Hf3Mo2N5 (R-3m)

This crystal was built from Ti3Mo2N5 (R-3m; itself made from TiN by substitution) by replacing Ti by Hf.

Structure relaxed by PBEsol in the program VASP. Relaxed separately: the machine-learned potential PET-OMat-S.

Computing times, on virtual CPUs of a shared server
Method | k-points | One run
PBEsol (VASP) | 12×12×12 | 1.9 min on 6 CPUs
SCAN (VASP) | 12×12×12 | 3 min on 8 CPUs
PET-OMat-S | n/a | under 1 s on 1 CPU
One run is the wall time to compute the 10-atom cell from scratch, at fixed geometry with those k-points, plus any analysis of its bands, orbitals and charges, which differs between methods.

A machine-learned potential finds that this structure, once disturbed, distorts and gains at least 6 meV per atom. The density of states is a broadened average over interpolated bands, and can be 20% or more from the value at the Fermi level itself.

The crystal is trigonal (R-3m). Its primitive cell in extended XYZ format, in Å:
10
Lattice="3.1422 0 0 -1.5711 -2.7212 0 0 1.8141 -12.5555" pbc="T T T"
N 1.571 0.907 -10.007
N 0 0 -7.505
N 1.571 -0.907 -5.05
N 0 -1.814 -2.548
N 0 0 0
Hf 0 0 -11.239
Hf 1.571 0.907 -6.278
Hf 1.571 -0.907 -1.316
Mo 1.571 -0.907 -8.755
Mo 0 0 -3.8

Property | Method and value
Formation energy (eV/atom) | PBEsol gives −1.325, PET-OMat-S gives −1.186
Volume per atom (Å³) | PBEsol gives 10.74, PET-OMat-S gives 11.08
Bulk modulus (GPa) | PET-OMat-S gives 268
Density of states at E_F (states/eV per atom) | PBEsol gives 0.43

It has no band gap in PBEsol, and the states at the Fermi level are mainly Mo d and Hf d.

At 0 K, PET-OMat-S finds it unstable, with imaginary vibration in a supercell of 40 atoms (down to 61i cm⁻¹).